Hexagonal Al3Y3AgCuIn from first principles

This crystal was derived from Mg3Y3AgCuZn (P-6) by replacing Mg by Al, then replacing Zn by In.

VASP relaxed the cell in r2SCAN, with PBE PAW potentials (Al, Cu, Y_sv, Ag, In_d), a 500 eV cutoff, Gaussian smearing of 0.1 eV. A copy was also relaxed with PBEsol (Quantum ESPRESSO) and the machine-learned potential PET-MAD-S 1.6.

Computing times, on virtual CPUs of a shared Intel Xeon server
Method | k-points | One run
r2SCAN (VASP) | 5×5×7 | not given
r2SCAN (GPAW) | 5×5×7 | 1.8 min on 4 CPUs
PBEsol (Quantum ESPRESSO) | 5×5×7 | not given
PET-MAD-S 1.6 | n/a | under 1 s on 1 CPU
One run is the wall time to compute the 9-atom cell from scratch, at fixed geometry with those k-points, plus any analysis of its bands, orbitals and charges, which differs between methods.

The density of states is a broadened average over interpolated bands, and can be 20% or more from the value at the Fermi level itself.

The crystal is hexagonal (P-6). Its primitive cell in POSCAR format:
Al3Y3AgCuIn
1.0
7.1691 0 0
-3.5845 6.2086 0
0 0 4.2638
Al Cu In Y Ag
3 1 1 3 1
Direct
0.7688 0.7763 0.5
0.2237 0.9925 0.5
0.0075 0.2312 0.5
0 0 0
0.6667 0.3333 0.5
0.0063 0.5998 0
0.4002 0.4065 0
0.5935 0.9937 0
0.3333 0.6667 0.5

Property | r2SCAN | PBEsol | PET-MAD-S 1.6
Formation energy (eV/atom) | −0.518 | −0.490 | −0.522
Volume per atom (Å³) | 21.09 | 20.50 | 21.17
Bulk modulus (GPa) | n/a | n/a | 77
Density of states at E_F (states/eV per atom) | 0.37 | 0.42 | n/a

It has no band gap in r2SCAN.

At 0 K, PET-MAD-S 1.6 finds no imaginary vibration in a supercell of 18 atoms.